Relaxed structures: RuCuZn2

In RuCuZn2, every Cu atom was replaced by Li, Ag or Au. Each began in the structure of RuCuZn2, and the atoms and the lattice relaxed within its symmetry.

RuCuZn2 (P4/mmm), relaxed in LDA (GPAW):
{"group": "P4/mmm", "cell": {"a": 3.888, "c": 3.259}, "sites": [["Cu", "1c", 0.5, 0.5, 0], ["Ru", "1a", 0, 0, 0], ["Zn", "2e", 0, 0.5, 0.5]]}

RuCuZn2 (P4/mmm), relaxed in vdW-DF3-opt1 (Quantum ESPRESSO):
{"group": "P4/mmm", "cell": {"a": 3.932, "c": 3.306}, "sites": [["Cu", "1c", 0.5, 0.5, 0], ["Ru", "1a", 0, 0, 0], ["Zn", "2e", 0, 0.5, 0.5]]}

RuCuZn2 (P4/mmm), relaxed in r2SCAN+SOC (our DFT code):
{"group": "P4/mmm", "cell": {"a": 3.954, "c": 3.296}, "sites": [["Cu", "1c", 0.5, 0.5, 0], ["Ru", "1a", 0, 0, 0], ["Zn", "2e", 0, 0.5, 0.5]]}

RuCuZn2 (P4/mmm), relaxed in HSE06 (our DFT code):
{"group": "P4/mmm", "cell": {"a": 4.001, "c": 3.281}, "sites": [["Cu", "1c", 0.5, 0.5, 0], ["Ru", "1a", 0, 0, 0], ["Zn", "2e", 0, 0.5, 0.5]]}

RuLiZn2 (P4/mmm), relaxed in PBEsol (our DFT code):
{"group": "P4/mmm", "cell": {"a": 4.129, "c": 3.048}, "sites": [["Li", "1c", 0.5, 0.5, 0], ["Ru", "1a", 0, 0, 0], ["Zn", "2e", 0, 0.5, 0.5]]}

RuLiZn2 (P4/mmm), relaxed in LDA (GPAW):
{"group": "P4/mmm", "cell": {"a": 4.08, "c": 3.017}, "sites": [["Li", "1c", 0.5, 0.5, 0], ["Ru", "1a", 0, 0, 0], ["Zn", "2e", 0, 0.5, 0.5]]}

RuLiZn2 (P4/mmm), relaxed in vdW-DF3-opt1 (Quantum ESPRESSO):
{"group": "P4/mmm", "cell": {"a": 4.111, "c": 3.082}, "sites": [["Li", "1c", 0.5, 0.5, 0], ["Ru", "1a", 0, 0, 0], ["Zn", "2e", 0, 0.5, 0.5]]}

RuLiZn2 (P4/mmm), relaxed in r2SCAN+SOC (our DFT code):
{"group": "P4/mmm", "cell": {"a": 4.121, "c": 3.1}, "sites": [["Li", "1c", 0.5, 0.5, 0], ["Ru", "1a", 0, 0, 0], ["Zn", "2e", 0, 0.5, 0.5]]}

RuLiZn2 (P4/mmm), relaxed in HSE06 (our DFT code):
{"group": "P4/mmm", "cell": {"a": 4.097, "c": 3.167}, "sites": [["Li", "1c", 0.5, 0.5, 0], ["Ru", "1a", 0, 0, 0], ["Zn", "2e", 0, 0.5, 0.5]]}

RuAgZn2 (P4/mmm), relaxed in PBEsol (our DFT code):
{"group": "P4/mmm", "cell": {"a": 4.133, "c": 3.261}, "sites": [["Ag", "1c", 0.5, 0.5, 0], ["Ru", "1a", 0, 0, 0], ["Zn", "2e", 0, 0.5, 0.5]]}

RuAgZn2 (P4/mmm), relaxed in LDA (GPAW):
{"group": "P4/mmm", "cell": {"a": 4.088, "c": 3.221}, "sites": [["Ag", "1c", 0.5, 0.5, 0], ["Ru", "1a", 0, 0, 0], ["Zn", "2e", 0, 0.5, 0.5]]}

RuAgZn2 (P4/mmm), relaxed in vdW-DF3-opt1 (Quantum ESPRESSO):
{"group": "P4/mmm", "cell": {"a": 4.143, "c": 3.272}, "sites": [["Ag", "1c", 0.5, 0.5, 0], ["Ru", "1a", 0, 0, 0], ["Zn", "2e", 0, 0.5, 0.5]]}

RuAgZn2 (P4/mmm), relaxed in r2SCAN+SOC (our DFT code):
{"group": "P4/mmm", "cell": {"a": 4.157, "c": 3.275}, "sites": [["Ag", "1c", 0.5, 0.5, 0], ["Ru", "1a", 0, 0, 0], ["Zn", "2e", 0, 0.5, 0.5]]}

RuAgZn2 (P4/mmm), relaxed in HSE06 (our DFT code):
{"group": "P4/mmm", "cell": {"a": 4.172, "c": 3.295}, "sites": [["Ag", "1c", 0.5, 0.5, 0], ["Ru", "1a", 0, 0, 0], ["Zn", "2e", 0, 0.5, 0.5]]}

RuAuZn2 (P4/mmm), relaxed in LDA (GPAW):
{"group": "P4/mmm", "cell": {"a": 4.059, "c": 3.326}, "sites": [["Au", "1c", 0.5, 0.5, 0], ["Ru", "1a", 0, 0, 0], ["Zn", "2e", 0, 0.5, 0.5]]}

RuAuZn2 (P4/mmm), relaxed in vdW-DF3-opt1 (Quantum ESPRESSO):
{"group": "P4/mmm", "cell": {"a": 4.099, "c": 3.374}, "sites": [["Au", "1c", 0.5, 0.5, 0], ["Ru", "1a", 0, 0, 0], ["Zn", "2e", 0, 0.5, 0.5]]}

RuAuZn2 (P4/mmm), relaxed in r2SCAN+SOC (our DFT code):
{"group": "P4/mmm", "cell": {"a": 4.104, "c": 3.38}, "sites": [["Au", "1c", 0.5, 0.5, 0], ["Ru", "1a", 0, 0, 0], ["Zn", "2e", 0, 0.5, 0.5]]}

RuAuZn2 (P4/mmm), relaxed in HSE06 (our DFT code):
{"group": "P4/mmm", "cell": {"a": 4.124, "c": 3.383}, "sites": [["Au", "1c", 0.5, 0.5, 0], ["Ru", "1a", 0, 0, 0], ["Zn", "2e", 0, 0.5, 0.5]]}

RuAgZn2 (P4/mmm), held on the lattice of RuCuZn2, relaxed in r2SCAN (our DFT code):
{"group": "P4/mmm", "cell": {"a": 3.953, "c": 3.298}, "sites": [["Ag", "1c", 0.5, 0.5, 0], ["Ru", "1a", 0, 0, 0], ["Zn", "2e", 0, 0.5, 0.5]]}

RuAgZn2 (P4/mmm), held on the lattice of RuCuZn2, relaxed in PBEsol (our DFT code):
{"group": "P4/mmm", "cell": {"a": 3.93, "c": 3.296}, "sites": [["Ag", "1c", 0.5, 0.5, 0], ["Ru", "1a", 0, 0, 0], ["Zn", "2e", 0, 0.5, 0.5]]}

RuAgZn2 (P4/mmm), held on the lattice of RuCuZn2, relaxed in LDA (GPAW):
{"group": "P4/mmm", "cell": {"a": 3.888, "c": 3.259}, "sites": [["Ag", "1c", 0.5, 0.5, 0], ["Ru", "1a", 0, 0, 0], ["Zn", "2e", 0, 0.5, 0.5]]}

RuAgZn2 (P4/mmm), held on the lattice of RuCuZn2, relaxed in vdW-DF3-opt1 (Quantum ESPRESSO):
{"group": "P4/mmm", "cell": {"a": 3.932, "c": 3.306}, "sites": [["Ag", "1c", 0.5, 0.5, 0], ["Ru", "1a", 0, 0, 0], ["Zn", "2e", 0, 0.5, 0.5]]}

RuAgZn2 (P4/mmm), held on the lattice of RuCuZn2, relaxed in r2SCAN+SOC (our DFT code):
{"group": "P4/mmm", "cell": {"a": 3.954, "c": 3.296}, "sites": [["Ag", "1c", 0.5, 0.5, 0], ["Ru", "1a", 0, 0, 0], ["Zn", "2e", 0, 0.5, 0.5]]}

RuAgZn2 (P4/mmm), held on the lattice of RuCuZn2, relaxed in HSE06 (our DFT code):
{"group": "P4/mmm", "cell": {"a": 4.001, "c": 3.281}, "sites": [["Ag", "1c", 0.5, 0.5, 0], ["Ru", "1a", 0, 0, 0], ["Zn", "2e", 0, 0.5, 0.5]]}
